Crystal record: CrFe5In2 (I4/mmm)

CrFe5In2 was derived from CrFe5Al2 (I4/mmm) by replacing Al by In.

How was it computed?
The DFT code relaxed the cell in PBEsol, with the DFT code's soft PAW datasets, plane waves to 420 eV, Gaussian smearing of 0.1 eV. A copy was also relaxed with the machine-learned potential PET-OMat-S.

Computing times, on virtual CPUs of a shared AMD EPYC server
Method | k-points | One run
PBEsol | 9×9×9 | 80 s on 1 CPU
r2SCAN | 9×9×9 | 2 min on 1 CPU
PET-OMat-S | n/a | under 1 s on 1 CPU
PBEsol+DMFT (w2dynamics) | 10×10×10 | not given
One run is the wall time to compute the 8-atom cell from scratch, at fixed geometry with those k-points, plus any analysis of its bands, orbitals and charges, which differs between methods. DMFT's k-points and times are for primitive cells, which can have fewer atoms, and one run covers its bands and all the iterations of its loop.

The density of states is a broadened average over interpolated bands, and can be 20% or more from the value at the Fermi level itself. Bulk CrFe5In2 was computed with parallel spins. At its relaxed geometry under PBEsol, the lower of two antiparallel starts ends within 15 meV per magnetic atom, so the true order is left open.

Where are the atoms?
The crystal is tetragonal (I4/mmm). Its primitive cell in extended XYZ format, in Å:
8
Lattice="0 0 -4.2508 0 -4.2508 0 -5.842 2.1254 -2.1254" pbc="T T T"
In -2.925 -2.125 -2.125
In -2.918 0 -4.251
Cr 0 0 0
Fe 0 -2.125 -2.125
Fe -4.649 -2.125 -4.251
Fe -1.193 0 -2.125
Fe -4.649 0 -2.125
Fe -1.193 -2.125 -4.251

What does the calculation predict?
Property | PBEsol | PET-OMat-S
Formation energy (eV/atom) | 0.190 | 0.195
Spin moment per atom (μB) | 1.26 | n/a
Volume per atom (Å³) | 13.19 | 14.09
Bulk modulus (GPa) | 134 | 98
Density of states at E_F (states/eV per atom) | 0.89 | n/a
Shear modulus (GPa) | 58 | 37
Debye temperature from elasticity (K) | 360 | 292

It has no band gap in PBEsol, and the states at the Fermi level are mainly Fe d. Dynamical mean-field theory (PBEsol+DMFT in w2dynamics; U = 4.5 eV and J = 0.7 eV on Cr d; U = 6.6 eV and J = 0.82 eV on Fe d) describes the paramagnet at 600 K. Such results depend on U and J. The paramagnet is a metal whose carriers scatter off the localised d electrons of Fe, so no mass enhancement is given. It has unscreened d moments of up to 2.1 μB.

What is known of its stability?
At 0 K, PBEsol finds no imaginary vibration at the zone centre, though r2SCAN in a DFT program finds almost no stiffness against one strain. In PBEsol it is unstable against its elements.